Relaxed structures: Au4Cu

Films of Au4Cu were cut with (001), (110) or (101) faces. Each has the bulk's composition, and bare surfaces. Indices refer to the conventional cell of the ordered crystal (I4/mmm). On the cubic axes of the simpler crystal in which Cu and Au aren't told apart, (001) is of the type {100}, (110) is of the type {100} and (101) is of the type {551}. The in-plane lattice was held at the bulk's, and all atoms relaxed.

Au4Cu (I4/mmm), relaxed in r2SCAN+D4:
{"group": "I4/mmm", "cell": {"a": 2.873, "c": 19.573}, "sites": [["Au", "4e", 0, 0, 0.1965], ["Au", "4e", 0, 0, 0.4117], ["Cu", "2a", 0, 0, 0]]}

The (001) surface of Au4Cu (I4/mmm), 9.7 Å film, relaxed in r2SCAN:
5
Lattice="2.883 0 0 0 2.883 0 0 0 20.657" pbc="T T F"
Au 1.441 1.441 6.495
Au 0 0 8.591
Cu 1.441 1.441 10.329
Au 0 0 12.066
Au 1.441 1.441 14.162

The (001) surface of Au4Cu (I4/mmm), 9.7 Å film, relaxed in PBEsol:
5
Lattice="2.8571 0 0 0 2.8571 0 0 0 20.657" pbc="T T F"
Au 1.429 1.429 6.532
Au 0 0 8.595
Cu 1.429 1.429 10.329
Au 0 0 12.062
Au 1.429 1.429 14.125

The (001) surface of Au4Cu (I4/mmm), 9.7 Å film, relaxed in r2SCAN+D4:
5
Lattice="2.8722 0 0 0 2.8722 0 0 0 20.657" pbc="T T F"
Au 1.436 1.436 6.497
Au 0 0 8.595
Cu 1.436 1.436 10.329
Au 0 0 12.062
Au 1.436 1.436 14.16

The (110) surface of Au4Cu (I4/mmm), 8.1 Å film, relaxed in r2SCAN:
20
Lattice="10.0359 0 0 -0.8282 3.9921 0 0 0 19.0599" pbc="T T F"
Au 1.696 0.352 6.495
Au 5.855 1.215 6.477
Au 3.353 2.778 6.477
Au 7.512 3.64 6.495
Cu -0.414 1.996 6.592
Cu 0 0 8.503
Au 3.799 0.788 8.492
Au 7.893 1.637 8.525
Au 1.315 2.355 8.525
Au 5.408 3.204 8.492
Au 1.729 0.359 10.535
Au 7.479 3.633 10.535
Au 5.822 1.208 10.568
Cu -0.414 1.996 10.557
Au 3.385 2.784 10.568
Cu 0 0 12.468
Au 3.767 0.781 12.583
Au 7.926 1.644 12.565
Au 1.282 2.348 12.565
Au 5.441 3.211 12.583

The (110) surface of Au4Cu (I4/mmm), 8.1 Å film, relaxed in PBEsol:
20
Lattice="9.9385 -0.0016 0 -0.8207 3.9564 0 0 0 19.0599" pbc="T T F"
Au 1.705 0.354 6.526
Au 5.788 1.201 6.502
Au 3.33 2.754 6.502
Au 7.413 3.601 6.526
Cu -0.41 1.978 6.614
Cu 0 0 8.509
Au 3.763 0.781 8.504
Au 7.805 1.619 8.531
Au 1.312 2.336 8.531
Au 5.355 3.174 8.504
Au 1.723 0.357 10.529
Au 7.395 3.597 10.529
Au 5.765 1.196 10.556
Cu -0.41 1.978 10.551
Au 3.352 2.759 10.556
Cu 0 0 12.446
Au 7.823 1.623 12.534
Au 1.295 2.332 12.534
Au 3.741 0.776 12.558
Au 5.377 3.179 12.558

The (110) surface of Au4Cu (I4/mmm), 8.1 Å film, relaxed in r2SCAN+D4:
20
Lattice="9.9988 0 0 -0.8251 3.9773 0 0 0 19.0599" pbc="T T F"
Au 1.691 0.351 6.495
Au 5.832 1.21 6.476
Au 3.342 2.767 6.476
Au 7.483 3.626 6.495
Cu -0.413 1.989 6.594
Cu 0 0 8.506
Au 3.785 0.785 8.495
Au 7.862 1.631 8.527
Au 1.312 2.346 8.527
Au 5.389 3.192 8.495
Au 1.724 0.358 10.533
Au 7.45 3.62 10.533
Au 5.801 1.203 10.565
Cu -0.413 1.989 10.554
Au 3.372 2.774 10.565
Cu 0 0 12.466
Au 3.754 0.779 12.584
Au 7.895 1.638 12.565
Au 1.278 2.339 12.565
Au 5.42 3.198 12.584

The (101) surface of Au4Cu (I4/mmm), 11.3 Å film, relaxed in r2SCAN+D4:
20
Lattice="9.9988 0 0 -0.4125 2.8424 0 0 0 23.8032" pbc="T T F"
Au 8.3 1.205 6.568
Au 4.136 0.6 7.147
Cu 0.332 0.048 7.719
Au 6.149 2.344 8.065
Au 2.044 1.748 8.659
Au 8.6 1.248 9.389
Au 4.544 0.659 9.959
Cu 0.803 0.116 10.397
Au 6.598 2.409 11.028
Au 2.45 1.807 11.616
Au 9.199 1.335 12.188
Au 5.051 0.733 12.775
Cu 1.26 0.183 13.406
Au 7.105 2.482 13.844
Au 3.049 1.894 14.414
Au 9.605 1.394 15.144
Au 5.5 0.798 15.738
Cu 1.731 0.251 16.085
Au 7.512 2.541 16.656
Au 3.349 1.937 17.235
